SnGeSSe3 (Cm)

The starting structure is that of SnSe2 (P-3m1), with 1/4 of the Se replaced by S and 1/2 of the Sn replaced by Ge in one ordered arrangement.

Method
Our DFT code relaxed the cell in PBE+D3(BJ), with our DFT code's soft PAW datasets, plane waves to 420 eV, Gaussian smearing of 0.02 eV. That geometry also served for the hybrid HSE06@PBE (GPAW). A copy was also relaxed with the machine-learned potential PET-OMAD-S+D3(BJ).

Computing times, on virtual CPUs of a shared Intel Xeon (Granite Rapids) server
Method | k-points | One run
PBE+D3(BJ) (our DFT code) | 7×5×7 | 83 s on 2 CPUs
r2SCAN+D3(BJ) (VASP) | 7×5×7 | not given
HSE06@PBE (GPAW) | 4×3×4 | not given
PET-OMAD-S+D3(BJ) | n/a | under 1 s on 1 CPU
One run is the wall time to compute the 6-atom cell from scratch, at fixed geometry with those k-points, plus any analysis of its bands, orbitals and charges, which differs between methods.

The HSE06@PBE k-mesh misses a band edge, which was reached by a step of 0.54 eV along the PBE+D3(BJ) bands. The formation energy's elemental references include the S8 molecule.

Structure
data_SnGeSSe3
_symmetry_space_group_name_H-M 'Cm'
_symmetry_Int_Tables_number 8
_cell_length_a 13.369
_cell_length_b 3.692
_cell_length_c 6.384
_cell_angle_alpha 90
_cell_angle_beta 118.48
_cell_angle_gamma 90
loop_
_atom_site_label
_atom_site_fract_x
_atom_site_fract_y
_atom_site_fract_z
S1 0.1221 0 0.8053
Ge1 0.002 0 0.9992
Se1 0.6342 0 0.2865
Se2 0.3703 0 0.7177
Se3 0.8694 0 0.1871
Sn1 0.5021 0 0.5042

Stability
At 0 K, PET-OMAD-S+D3(BJ) finds no imaginary vibration in a supercell of 48 atoms.

Properties
Property | Method and value
Band gap (eV) | PBE+D3(BJ) gives 0.15, HSE06@PBE gives 0.71
Formation energy (eV/atom) | PBE+D3(BJ) gives −0.291, PET-OMAD-S+D3(BJ) gives −0.319
Volume per atom (Å³) | PBE+D3(BJ) gives 23.08, PET-OMAD-S+D3(BJ) gives 21.24
Bulk modulus (GPa) | PET-OMAD-S+D3(BJ) gives 47